Relaxed structures: SrSeO4

In SrSeO4, one Sr atom in 4 was replaced by Sc, Ba or Pb. All runs used one cell of 24 atoms, in which the atoms and the lattice relaxed.

Sc substituting for Sr in SrSeO4 (P21/c), 1 in 4, spin-polarized, relaxed in HSE06:
24
Lattice="-6.7283 0.1791 -0.2188 -1.8408 0.1757 -6.8605 0.1926 -7.525 0.1409" pbc="T T T"
O -6.453 -2.587 -6.882
O -8.181 -0.78 -6.081
O -6.732 -5.531 -5.894
Se -7.463 -2.225 -5.65
Sr -4.19 -2.475 -5.384
O -1.935 -3.466 -5.226
Se -5.09 -6.051 -4.97
O -3.576 -6.963 -4.764
Sc -1.4 -6.633 -4.532
O -6.492 -2.085 -4.356
O -4.706 -4.644 -4.181
O -6.118 -6.841 -3.869
O -1.926 -0.609 -3.151
O -1.816 -5.317 -2.866
O -3.988 -2.226 -2.728
Sr -6.453 -0.983 -2.064
Se -3.073 -1.046 -2.054
O -6.743 -3.556 -1.832
Sr -4.485 -4.82 -1.561
O -3.904 -7.373 -1.501
Se -1.049 -4.98 -1.445
O -0.158 -6.243 -0.918
O -2.146 -1.534 -0.808
O -2.248 -4.599 -0.401

Sc substituting for Sr in SrSeO4 (P21/c), 1 in 4, spin-polarized, relaxed in PBEsol:
24
Lattice="-6.6895 0.2068 -0.1938 -1.8068 0.1841 -6.8139 0.2255 -7.3824 0.1431" pbc="T T T"
O -6.328 -2.485 -6.839
O -8.159 -0.744 -6.035
O -6.649 -5.372 -5.883
Se -7.37 -2.18 -5.592
Sr -4.073 -2.305 -5.329
O -1.876 -3.488 -5.188
Se -5.039 -5.887 -4.949
O -3.517 -6.876 -4.718
Sc -1.378 -6.461 -4.529
O -6.387 -2.018 -4.288
O -4.602 -4.475 -4.164
O -6.092 -6.631 -3.798
O -1.889 -0.618 -3.176
O -1.843 -5.211 -2.818
O -3.986 -2.204 -2.697
Se -3.039 -1.013 -2.036
Sr -6.397 -0.932 -2.025
O -6.662 -3.445 -1.774
Sr -4.42 -4.686 -1.577
O -3.841 -7.184 -1.455
Se -1.035 -4.895 -1.388
O -0.134 -6.173 -0.853
O -2.075 -1.499 -0.797
O -2.236 -4.499 -0.322

Sc substituting for Sr in SrSeO4 (P21/c), 1 in 4, spin-polarized, relaxed in r2SCAN:
24
Lattice="-6.72 0.2051 -0.1832 -1.8035 0.1901 -6.8309 0.224 -7.3916 0.15" pbc="T T T"
O -6.372 -2.477 -6.842
O -8.179 -0.749 -6.022
O -6.675 -5.379 -5.875
Se -7.398 -2.181 -5.595
Sr -4.085 -2.307 -5.334
O -1.865 -3.483 -5.207
Se -5.058 -5.908 -4.945
O -3.54 -6.88 -4.709
Sc -1.381 -6.463 -4.527
O -6.425 -2.021 -4.296
O -4.618 -4.495 -4.187
O -6.095 -6.629 -3.786
O -1.902 -0.612 -3.169
O -1.833 -5.209 -2.817
O -3.975 -2.202 -2.689
Se -3.038 -1.014 -2.035
Sr -6.412 -0.938 -2.006
O -6.703 -3.46 -1.768
Sr -4.441 -4.694 -1.583
O -3.834 -7.199 -1.455
Se -1.044 -4.893 -1.388
O -0.168 -6.172 -0.848
O -2.09 -1.497 -0.797
O -2.238 -4.486 -0.339

Ba substituting for Sr in SrSeO4 (P21/c), 1 in 4, relaxed in HSE06:
24
Lattice="-7.003 -0.044 -0.0202 -1.7064 -0.0048 -7.0302 -0.0473 -7.4733 0.0063" pbc="T T T"
O -6.517 -3.071 -6.835
O -8.394 -1.25 -6.37
O -6.426 -5.915 -6.171
Se -7.586 -2.522 -5.721
Sr -4.223 -2.634 -5.484
O -1.724 -3.568 -5.286
O -4.436 -0.053 -5.219
Ba -2.01 -6.269 -5.089
Se -5.53 -6.318 -4.873
O -6.638 -2.121 -4.453
O -4.626 -5.058 -4.308
O -6.6 -6.713 -3.703
O -2.188 -0.842 -3.299
O -4.158 -2.542 -2.705
O -2.158 -5.24 -2.565
Se -3.265 -1.276 -2.142
Sr -6.839 -1.189 -2.04
O -4.347 -0.094 -1.808
O -7.05 -3.787 -1.731
Sr -4.584 -4.95 -1.531
Se -1.12 -4.924 -1.348
O -7.202 -6.263 -0.942
O -2.324 -1.654 -0.862
O -2.092 -4.584 -0.073

Ba substituting for Sr in SrSeO4 (P21/c), 1 in 4, relaxed in PBEsol:
24
Lattice="-6.9293 -0.0409 -0.0032 -1.6716 -0.0031 -6.9715 -0.0438 -7.4188 0.0073" pbc="T T T"
O -6.391 -3.016 -6.795
O -8.325 -1.219 -6.305
O -6.39 -5.85 -6.124
Se -7.48 -2.494 -5.657
Sr -4.14 -2.604 -5.423
O -1.693 -3.568 -5.234
O -4.376 -0.062 -5.177
Ba -1.994 -6.221 -5.052
Se -5.472 -6.256 -4.819
O -6.514 -2.09 -4.379
O -4.544 -4.985 -4.253
O -6.548 -6.635 -3.622
O -2.135 -0.862 -3.311
O -4.14 -2.548 -2.68
O -2.161 -5.209 -2.564
Se -3.217 -1.275 -2.121
Sr -6.746 -1.185 -2
O -4.306 -0.076 -1.778
O -6.951 -3.743 -1.696
Sr -4.545 -4.913 -1.515
Se -1.11 -4.897 -1.333
O -7.097 -6.241 -0.903
O -2.243 -1.651 -0.84
O -2.104 -4.574 -0.042

Ba substituting for Sr in SrSeO4 (P21/c), 1 in 4, relaxed in r2SCAN:
24
Lattice="-6.9644 -0.0383 0.0107 -1.6661 0.0002 -6.9895 -0.0412 -7.4412 0.0103" pbc="T T T"
O -6.423 -3.019 -6.793
O -8.343 -1.234 -6.299
O -6.401 -5.868 -6.123
Se -7.496 -2.498 -5.656
Sr -4.131 -2.601 -5.422
O -1.66 -3.571 -5.24
O -4.411 -0.047 -5.18
Ba -1.996 -6.24 -5.065
Se -5.491 -6.265 -4.823
O -6.541 -2.085 -4.387
O -4.571 -4.998 -4.27
O -6.549 -6.64 -3.622
O -2.16 -0.88 -3.31
O -4.146 -2.547 -2.662
O -2.165 -5.225 -2.556
Se -3.225 -1.281 -2.116
Sr -6.766 -1.189 -1.989
O -4.3 -0.081 -1.777
O -7.008 -3.759 -1.69
Sr -4.577 -4.93 -1.517
Se -1.119 -4.911 -1.336
O -7.148 -6.248 -0.903
O -2.261 -1.649 -0.841
O -2.094 -4.583 -0.046

Pb substituting for Sr in SrSeO4 (P21/c), 1 in 4, relaxed in HSE06:
24
Lattice="-6.9389 -0.0191 -0.0277 -1.6985 -0.0022 -6.9831 -0.0205 -7.4176 0.0025" pbc="T T T"
O -6.472 -2.96 -6.822
O -6.374 -5.87 -6.159
O -8.366 -1.207 -6.228
Se -7.521 -2.5 -5.651
Sr -4.145 -2.602 -5.462
O -1.703 -3.611 -5.257
O -4.363 -0.011 -5.17
Pb -1.866 -6.304 -4.956
Se -5.462 -6.243 -4.861
O -6.555 -2.142 -4.386
O -4.624 -4.96 -4.268
O -6.572 -6.676 -3.726
O -2.131 -0.799 -3.314
O -4.085 -2.495 -2.704
O -2.102 -5.261 -2.621
Se -3.213 -1.216 -2.149
Sr -6.753 -1.164 -1.986
O -4.309 -0.046 -1.83
O -6.978 -3.747 -1.739
Sr -4.522 -4.865 -1.535
Se -1.115 -4.909 -1.361
O -7.148 -6.208 -0.904
O -2.269 -1.568 -0.868
O -2.165 -4.504 -0.173

Pb substituting for Sr in SrSeO4 (P21/c), 1 in 4, relaxed in PBEsol:
24
Lattice="-6.8649 -0.0125 -0.0124 -1.6653 -0.0025 -6.9262 -0.0134 -7.3612 0.0006" pbc="T T T"
O -6.352 -2.91 -6.787
O -8.309 -1.185 -6.177
O -6.337 -5.815 -6.112
Se -7.417 -2.472 -5.594
Sr -4.059 -2.561 -5.407
O -1.67 -3.618 -5.201
O -4.286 -0.011 -5.13
Pb -1.851 -6.243 -4.947
Se -5.39 -6.173 -4.809
O -6.43 -2.096 -4.326
O -4.528 -4.875 -4.227
O -6.497 -6.589 -3.636
O -2.073 -0.828 -3.323
O -4.073 -2.499 -2.681
O -2.116 -5.243 -2.609
Se -3.167 -1.215 -2.129
Sr -6.66 -1.16 -1.954
O -4.268 -0.025 -1.802
O -6.884 -3.703 -1.716
Sr -4.487 -4.831 -1.525
Se -1.108 -4.884 -1.343
O -7.043 -6.181 -0.854
O -2.196 -1.563 -0.842
O -2.173 -4.484 -0.138

Pb substituting for Sr in SrSeO4 (P21/c), 1 in 4, relaxed in r2SCAN:
24
Lattice="-6.8939 -0.0138 0.0025 -1.6573 -0.005 -6.9378 -0.0148 -7.3772 -0.0017" pbc="T T T"
O -6.384 -2.91 -6.786
O -8.324 -1.202 -6.155
O -6.35 -5.831 -6.11
Se -7.429 -2.48 -5.587
Sr -4.049 -2.563 -5.405
O -1.636 -3.624 -5.205
O -4.334 -7.382 -5.13
Pb -1.86 -6.256 -4.954
Se -5.413 -6.186 -4.813
O -6.449 -2.103 -4.329
O -4.556 -4.894 -4.242
O -6.506 -6.598 -3.641
O -2.093 -0.835 -3.321
O -4.067 -2.5 -2.665
O -2.117 -5.259 -2.606
Se -3.168 -1.22 -2.125
Sr -6.669 -1.168 -1.937
O -4.258 -0.034 -1.797
O -6.937 -3.722 -1.713
Sr -4.516 -4.846 -1.527
Se -1.117 -4.899 -1.349
O -7.085 -6.19 -0.857
O -2.206 -1.565 -0.845
O -2.163 -4.5 -0.142
